Relaxed structures: Ba3Pd4Zn4

Films of Ba3Pd4Zn4 were cut with (001) or (100) faces. Each has the bulk's composition, and bare surfaces. The in-plane lattice was held at the bulk's, and all atoms relaxed.

Ba3Pd4Zn4 (I-43m), relaxed in PBEsol:
{"group": "I-43m", "cell": {"a": 7.926}, "sites": [["Ba", "6b", 0, 0, 0.5], ["Pd", "8c", 0.126, 0.126, 0.874], ["Zn", "8c", 0.1929, 0.1929, 0.1929]]}

Ba3Pd4Zn4 (I-43m), relaxed in r2SCAN+SOC:
{"group": "I-43m", "cell": {"a": 8.01}, "sites": [["Ba", "6b", 0, 0, 0.5], ["Pd", "8c", 0.1269, 0.1269, 0.8731], ["Zn", "8c", 0.1921, 0.1921, 0.1921]]}

The (001) surface of Ba3Pd4Zn4 (I-43m), 7.9 Å film, relaxed in r2SCAN:
22
Lattice="8.0114 0 0 0 8.0114 0 0 0 20.0125" pbc="T T F"
Zn 5.398 2.613 6.551
Zn 2.613 5.398 6.551
Pd 2.982 2.982 7.223
Pd 5.029 5.029 7.223
Ba 0 0 7.759
Ba 4.006 0 8.025
Ba 0 4.006 8.025
Pd 4.997 3.014 9.2
Pd 3.014 4.997 9.2
Zn 2.488 2.488 9.644
Zn 5.523 5.523 9.644
Zn 6.494 1.517 10.368
Zn 1.517 6.494 10.368
Pd 0.992 0.992 10.813
Pd 7.02 7.02 10.813
Ba 4.006 0 11.987
Ba 0 4.006 11.987
Ba 4.006 4.006 12.253
Pd 6.988 1.024 12.789
Pd 1.024 6.988 12.789
Zn 1.392 1.392 13.461
Zn 6.619 6.619 13.461

The (001) surface of Ba3Pd4Zn4 (I-43m), 7.9 Å film, relaxed in PBEsol:
22
Lattice="7.9265 0 0 0 7.9265 0 0 0 20.0125" pbc="T T F"
Zn 5.369 2.557 6.562
Zn 2.557 5.369 6.562
Pd 2.952 2.952 7.219
Pd 4.974 4.974 7.219
Ba 0 0 7.853
Ba 3.963 0 8.063
Ba 0 3.963 8.063
Pd 4.943 2.983 9.166
Pd 2.983 4.943 9.166
Zn 2.449 2.449 9.632
Zn 5.477 5.477 9.632
Zn 6.412 1.514 10.381
Zn 1.514 6.412 10.381
Pd 0.98 0.98 10.847
Pd 6.946 6.946 10.847
Ba 3.963 0 11.949
Ba 0 3.963 11.949
Ba 3.963 3.963 12.16
Pd 6.916 1.011 12.793
Pd 1.011 6.916 12.793
Zn 1.406 1.406 13.451
Zn 6.521 6.521 13.451

The (001) surface of Ba3Pd4Zn4 (I-43m), 7.9 Å film, relaxed in r2SCAN+SOC:
22
Lattice="8.0103 0 0 0 8.0103 0 0 0 20.0125" pbc="T T F"
Zn 5.399 2.611 6.549
Zn 2.611 5.399 6.549
Pd 2.984 2.984 7.223
Pd 5.026 5.026 7.223
Ba 0 0 7.762
Ba 4.005 0 8.024
Ba 0 4.005 8.024
Pd 4.997 3.013 9.197
Pd 3.013 4.997 9.197
Zn 2.487 2.487 9.642
Zn 5.523 5.523 9.642
Zn 6.492 1.518 10.37
Zn 1.518 6.492 10.37
Pd 0.992 0.992 10.815
Pd 7.018 7.018 10.815
Ba 4.005 0 11.989
Ba 0 4.005 11.989
Ba 4.005 4.005 12.251
Pd 6.989 1.021 12.79
Pd 1.021 6.989 12.79
Zn 1.394 1.394 13.463
Zn 6.617 6.617 13.463

The (100) surface of Ba3Pd4Zn4 (I-43m), 7.9 Å film, relaxed in r2SCAN:
22
Lattice="8.0114 0 0 0 8.0105 0 0 0 20.0229" pbc="T T F"
Zn 5.399 2.612 6.557
Zn 2.612 5.399 6.557
Pd 2.983 2.982 7.228
Pd 5.029 5.028 7.228
Ba 0 0 7.763
Ba 4.006 0 8.03
Ba 0 4.005 8.031
Pd 4.998 3.013 9.205
Pd 3.014 4.997 9.205
Zn 2.489 2.488 9.649
Zn 5.523 5.522 9.649
Zn 6.494 1.517 10.374
Zn 1.517 6.494 10.374
Pd 0.992 0.992 10.818
Pd 7.02 7.019 10.818
Ba 4.006 0 11.992
Ba 0 4.005 11.992
Ba 4.006 4.005 12.26
Pd 6.989 1.023 12.795
Pd 1.023 6.988 12.795
Zn 1.394 1.393 13.466
Zn 6.618 6.617 13.466

The (100) surface of Ba3Pd4Zn4 (I-43m), 7.9 Å film, relaxed in PBEsol:
22
Lattice="7.9265 0 0 0 7.9243 0 0 0 20.0229" pbc="T T F"
Zn 5.371 2.555 6.567
Zn 2.556 5.369 6.567
Pd 2.954 2.953 7.224
Pd 4.972 4.971 7.224
Ba 0 0 7.856
Ba 3.963 0 8.07
Ba 0 3.962 8.07
Pd 4.944 2.982 9.171
Pd 2.983 4.943 9.171
Zn 2.45 2.449 9.637
Zn 5.477 5.475 9.637
Zn 6.413 1.513 10.386
Zn 1.514 6.411 10.386
Pd 0.98 0.98 10.852
Pd 6.946 6.944 10.852
Ba 3.963 0 11.953
Ba 0 3.962 11.953
Ba 3.963 3.962 12.167
Pd 6.918 1.009 12.798
Pd 1.009 6.915 12.798
Zn 1.408 1.407 13.456
Zn 6.519 6.517 13.456

The (100) surface of Ba3Pd4Zn4 (I-43m), 7.9 Å film, relaxed in r2SCAN+SOC:
22
Lattice="8.0101 0 0 0 8.0101 0 0 0 20.0229" pbc="T T F"
Zn 5.397 2.613 6.553
Zn 2.613 5.397 6.553
Pd 2.983 2.983 7.228
Pd 5.027 5.027 7.228
Ba 0 0 7.768
Ba 4.005 0 8.029
Ba 0 4.005 8.029
Pd 4.997 3.013 9.202
Pd 3.013 4.997 9.202
Zn 2.487 2.487 9.647
Zn 5.523 5.523 9.647
Zn 6.492 1.518 10.376
Zn 1.518 6.492 10.376
Pd 0.992 0.992 10.821
Pd 7.018 7.018 10.821
Ba 4.005 0 11.994
Ba 0 4.005 11.994
Ba 4.005 4.005 12.255
Pd 6.988 1.022 12.795
Pd 1.022 6.988 12.795
Zn 1.392 1.392 13.469
Zn 6.618 6.618 13.469
